Relaxed structures: Si2CGe

The amount of Ga in Si2CGe was varied, by putting it in place of one Si atom (next to 4 C) in cells of 32 and 8 atoms. In each cell the atoms and the lattice relaxed.

Si2CGe (P3m1), relaxed in r2SCAN (VASP):
{"group": "P3m1", "cell": {"a": 3.466, "c": 11.729}, "sites": [["C", "1b", "1/3", "2/3", 0.9155], ["C", "1c", "2/3", "1/3", 0.7054], ["Ge", "1b", "1/3", "2/3", 0.453], ["Ge", "1c", "2/3", "1/3", 0.1649], ["Si", "1b", "1/3", "2/3", 0.2533], ["Si", "1b", "1/3", "2/3", 0.7533], ["Si", "1c", "2/3", "1/3", 0.5427], ["Si", "1c", "2/3", "1/3", 0.9621]]}

Si2CGe (P3m1), relaxed in revPBE (GPAW):
{"group": "P3m1", "cell": {"a": 3.508, "c": 11.904}, "sites": [["C", "1b", "1/3", "2/3", 0.9147], ["C", "1c", "2/3", "1/3", 0.7069], ["Ge", "1b", "1/3", "2/3", 0.4538], ["Ge", "1c", "2/3", "1/3", 0.1632], ["Si", "1b", "1/3", "2/3", 0.2535], ["Si", "1b", "1/3", "2/3", 0.7532], ["Si", "1c", "2/3", "1/3", 0.5453], ["Si", "1c", "2/3", "1/3", 0.9594]]}

Si2CGe (P3m1), relaxed in PBE+D3(BJ) (CP2K):
{"group": "P3m1", "cell": {"a": 3.452, "c": 11.751}, "sites": [["C", "1b", "1/3", "2/3", 0.915], ["C", "1c", "2/3", "1/3", 0.7068], ["Ge", "1b", "1/3", "2/3", 0.4535], ["Ge", "1c", "2/3", "1/3", 0.1629], ["Si", "1b", "1/3", "2/3", 0.2539], ["Si", "1b", "1/3", "2/3", 0.7531], ["Si", "1c", "2/3", "1/3", 0.5451], ["Si", "1c", "2/3", "1/3", 0.9597]]}

Ga substituting for Si (next to 4 C) in Si2CGe (P3m1), 6.25% Ga, relaxed in r2SCAN (VASP):
{"group": "P3m1", "cell": {"a": 6.916, "c": 11.811}, "sites": [["C", "1a", 0, 0, 0.9246], ["C", "1c", "2/3", "1/3", 0.7044], ["C", "3d", 0.1765, 0.353, 0.7036], ["C", "3d", 0.5001, 0.0002, 0.9146], ["Ga", "1a", 0, 0, 0.7514], ["Ge", "1a", 0, 0, 0.4564], ["Ge", "1c", "2/3", "1/3", 0.1617], ["Ge", "3d", 0.1667, 0.3334, 0.1652], ["Ge", "3d", 0.5006, 0.0011, 0.4511], ["Si", "1a", 0, 0, 0.2562], ["Si", "1c", "2/3", "1/3", 0.544], ["Si", "1c", "2/3", "1/3", 0.959], ["Si", "3d", 0.0097, 0.5048, 0.7519], ["Si", "3d", 0.1646, 0.3292, 0.9629], ["Si", "3d", 0.169, 0.3381, 0.5446], ["Si", "3d", 0.5008, 0.0015, 0.2534]]}

Ga substituting for Si (next to 4 C) in Si2CGe (P3m1), 6.25% Ga, relaxed in PBE (Quantum ESPRESSO):
{"group": "P3m1", "cell": {"a": 6.955, "c": 11.899}, "sites": [["C", "1a", 0, 0, 0.9243], ["C", "1c", "2/3", "1/3", 0.7059], ["C", "3d", 0.0004, 0.5002, 0.9142], ["C", "3d", 0.1769, 0.3537, 0.7043], ["Ga", "1a", 0, 0, 0.7513], ["Ge", "1a", 0, 0, 0.4571], ["Ge", "1c", "2/3", "1/3", 0.1602], ["Ge", "3d", 0.1667, 0.3333, 0.1644], ["Ge", "3d", 0.5009, 0.0019, 0.4515], ["Si", "1a", 0, 0, 0.2566], ["Si", "1c", "2/3", "1/3", 0.546], ["Si", "1c", "2/3", "1/3", 0.9571], ["Si", "3d", 0.0102, 0.5051, 0.7519], ["Si", "3d", 0.1649, 0.3297, 0.9617], ["Si", "3d", 0.1693, 0.3386, 0.5457], ["Si", "3d", 0.501, 0.0019, 0.2535]]}

Ga substituting for Si (next to 4 C) in Si2CGe (P3m1), 6.25% Ga, relaxed in revPBE (GPAW):
{"group": "P3m1", "cell": {"a": 7.01, "c": 11.988}, "sites": [["C", "1a", 0, 0, 0.9249], ["C", "1c", "2/3", "1/3", 0.7059], ["C", "3d", 0.0003, 0.5001, 0.9139], ["C", "3d", 0.1773, 0.3547, 0.7043], ["Ga", "1a", 0, 0, 0.7509], ["Ge", "1a", 0, 0, 0.4575], ["Ge", "1c", "2/3", "1/3", 0.1601], ["Ge", "3d", 0.1668, 0.3336, 0.1645], ["Ge", "3d", 0.501, 0.002, 0.4517], ["Si", "1a", 0, 0, 0.2564], ["Si", "1c", "2/3", "1/3", 0.5461], ["Si", "1c", "2/3", "1/3", 0.9568], ["Si", "3d", 0.0106, 0.5053, 0.7518], ["Si", "3d", 0.1648, 0.3295, 0.9617], ["Si", "3d", 0.1695, 0.339, 0.5459], ["Si", "3d", 0.5011, 0.0022, 0.2535]]}

Ga substituting for Si (next to 4 C) in Si2CGe (P3m1), 6.25% Ga, relaxed in PBE+D3(BJ) (CP2K):
{"group": "P3m1", "cell": {"a": 6.895, "c": 11.837}, "sites": [["C", "1a", 0, 0, 0.9249], ["C", "1c", "2/3", "1/3", 0.7057], ["C", "3d", 0.0002, 0.5001, 0.9142], ["C", "3d", 0.1767, 0.3534, 0.7046], ["Ga", "1a", 0, 0, 0.7517], ["Ge", "1a", 0, 0, 0.4568], ["Ge", "1c", "2/3", "1/3", 0.1599], ["Ge", "3d", 0.1668, 0.3337, 0.1637], ["Ge", "3d", 0.5008, 0.0016, 0.4515], ["Si", "1a", 0, 0, 0.2565], ["Si", "1c", "2/3", "1/3", 0.5457], ["Si", "1c", "2/3", "1/3", 0.9572], ["Si", "3d", 0.0099, 0.5049, 0.7518], ["Si", "3d", 0.1649, 0.3298, 0.9615], ["Si", "3d", 0.1692, 0.3384, 0.546], ["Si", "3d", 0.5009, 0.0018, 0.2538]]}

Ga substituting for Si (next to 4 C) in Si2CGe (P3m1), 25% Ga, relaxed in r2SCAN (VASP):
8
Lattice="3.4343 0 0 -1.7171 2.9742 0 0 0 12.1531" pbc="T T T"
Ge 1.717 0.991 1.95
Si 0 1.983 3.128
Ge 0 1.983 5.479
Si 1.717 0.991 6.705
C 1.717 0.991 8.494
Ga 0 1.983 9.105
C 0 1.983 11.219
Si 1.717 0.991 11.647

Ga substituting for Si (next to 4 C) in Si2CGe (P3m1), 25% Ga, relaxed in PBE (Quantum ESPRESSO):
8
Lattice="3.4503 0 0 -1.7252 2.9881 0 0 0 12.2738" pbc="T T T"
Ge 1.725 0.996 1.956
Si 0 1.992 3.164
Ge 0 1.992 5.539
Si 1.725 0.996 6.787
C 1.725 0.996 8.588
Ga 0 1.992 9.191
C 0 1.992 11.328
Si 1.725 0.996 11.747

Ga substituting for Si (next to 4 C) in Si2CGe (P3m1), 25% Ga, relaxed in revPBE (GPAW):
8
Lattice="3.4859 0 0 -1.743 3.0189 0 0 0 12.3691" pbc="T T T"
Ge 1.743 1.006 1.978
Si 0 2.013 3.185
Ge 0 2.013 5.581
Si 1.743 1.006 6.833
C 1.743 1.006 8.642
Ga 0 2.013 9.262
C 0 2.013 11.424
Si 1.743 1.006 11.849

Ga substituting for Si (next to 4 C) in Si2CGe (P3m1), 25% Ga, relaxed in PBE+D3(BJ) (CP2K):
8
Lattice="3.4225 0 0 -1.7112 2.964 0 0 0 12.2076" pbc="T T T"
Ge 1.711 0.988 1.94
Si 0 1.976 3.153
Ge 0 1.976 5.51
Si 1.711 0.988 6.752
C 1.711 0.988 8.544
Ga 0 1.976 9.134
C 0 1.976 11.272
Si 1.711 0.988 11.682
